RePd5Sn (P4/mmm)

RePd5Sn was modelled from MnPd5Si (P4/mmm) by replacing Mn by Re, then replacing Si by Sn.

Structure relaxed by r2SCAN in the program VASP. Relaxed separately: PBEsol (VASP) and the machine-learned potential PET-OMat-S.

Computing times, on virtual CPUs of a shared Intel Xeon server
Method | k-points | One run
r2SCAN (VASP) | 10×10×6 | 2.6 min on 6 CPUs
PBEsol (VASP) | 10×10×6 | 2.7 min on 2 CPUs
PET-OMat-S | n/a | under 1 s on 1 CPU
One run is the wall time to compute the 7-atom cell from scratch, at fixed geometry with those k-points, plus any analysis of its bands, orbitals and charges, which differs between methods.

The density of states is a broadened average over interpolated bands, and can be 20% or more from the value at the Fermi level itself.

Formation energy (eV/atom): r2SCAN gives −0.007, PBEsol gives −0.045, PET-OMat-S gives −0.058
Volume per atom (Å³): r2SCAN gives 16.63, PBEsol gives 16.29, PET-OMat-S gives 16.96
Bulk modulus (GPa): PET-OMat-S gives 152
Density of states at E_F (states/eV per atom): r2SCAN gives 0.91, PBEsol gives 0.92

It has no band gap in r2SCAN, and the states at the Fermi level are mainly Pd d and Re d.

At 0 K, PET-OMat-S finds no imaginary vibration in a supercell of 28 atoms.

The crystal is tetragonal (P4/mmm). Its primitive cell in extended XYZ format, in Å:
7
Lattice="-3.8887 0 0 0 -3.8887 0 0 0 7.7004" pbc="T T T"
Sn -1.944 -1.944 3.85
Re 0 0 0
Pd -1.944 -1.944 0
Pd 0 -1.944 1.927
Pd 0 -1.944 5.773
Pd -1.944 0 1.927
Pd -1.944 0 5.773